Crystal record: EuSn2Ge3 (Pbcm)

The starting structure is that of CePd2Sn3 (Pbcm), with Ce replaced by Eu, Sn replaced by Ge, and Pd replaced by Sn.

Method
VASP relaxed the atoms and the lattice in PBE+U, with PBE PAW potentials (Ge_d, Sn_d, Eu), a 520 eV cutoff, Gaussian smearing of 0.1 eV, U = 6 eV on Eu f and 2×4×4 k-points along the computed cell's own vectors. The spins are collinear and spin–orbit coupling is left out, so no moment has an orbital part. An atom's moment is the part within a sphere round it, so the atoms' moments needn't add up to the cell's. In a test, a search of spin orders like the one below ended with antiparallel spins for three in four known antiferromagnets, and with parallel ones for seven in eight ferromagnets.

Computing times, on virtual CPUs of a shared server
Method | k-points | Work | Runs | Total CPU time
PBE+U (VASP) | 2×4×4 | 1 cell of 24 atoms, relaxed | 6 | 66 h
A total includes any relaxation, mostly from another method's geometry, and further runs for band edges, spin states, other properties or references, whose cells and meshes can differ.

A machine-learned potential finds that the relaxed structure, once disturbed, distorts and gains about 42 meV per atom or more. The atoms moved far, or the cell changed much in shape, as it relaxed. So its bonds may not be those of the starting structure. The PBE+U formation energy is against the pure elements, each relaxed by the same method, and has no fitted corrections. In a test on known compounds, such values lay typically 0.05 eV per atom from measured enthalpies, and over 0.18 in one case of ten. It doesn't show whether the crystal is stable against other compounds.

Structure
The crystal is orthorhombic (Pbcm). Its 24-atom cell in POSCAR format:
EuSn2Ge3
1.0
13.0717 0 0
0 6.3018 0
0 0 7.7207
Ge Sn Eu
12 8 4
Direct
0.3175 0.4642 0.75
0.6825 0.5358 0.25
0.3175 0.0358 0.25
0.6825 0.9642 0.75
0.5686 0.6217 0.75
0.4314 0.3783 0.25
0.5686 0.8783 0.25
0.4314 0.1217 0.75
0.0176 0.75 0.5
0.9824 0.25 0
0.9824 0.25 0.5
0.0176 0.75 0
0.1036 0.4448 0.75
0.8964 0.5552 0.25
0.1036 0.0552 0.25
0.8964 0.9448 0.75
0.4177 0.75 0.5
0.5823 0.25 0
0.5823 0.25 0.5
0.4177 0.75 0
0.2041 0.9471 0.75
0.7959 0.0529 0.25
0.2041 0.5529 0.25
0.7959 0.4471 0.75

Spin moments in μB, in the same order of atoms:
PBE+U: −0.01 −0.01 −0.01 −0.01 −0.01 −0.01 −0.01 −0.01 −0.01 −0.01 −0.01 −0.01 0.00 0.00 0.00 0.00 0.00 0.00 0.00 0.00 6.75 6.75 6.75 6.75

Results
Net spin moment of the 24-atom cell: PBE+U gives 28.36 μB
Formation energy: PBE+U gives −0.101 eV/atom
Volume: PBE+U gives 26.50 Å³ per atom

In PBE+U the state given has parallel spins, and no gap or one of under 0.1 eV. Its spins started with sizes of 7 μB on Eu. The crystal was first relaxed from a start with parallel spins, and two other patterns of signs were then tried at that geometry. The first state is the one given. The nearest other had antiparallel spins that cancel, and lay within 1 meV per atom of Eu of it, above or below. So small a difference leaves the true order open. The relaxation kept the symmetry of the atoms and their starting spins. Any distortions of under 0.02 Å were then averaged out.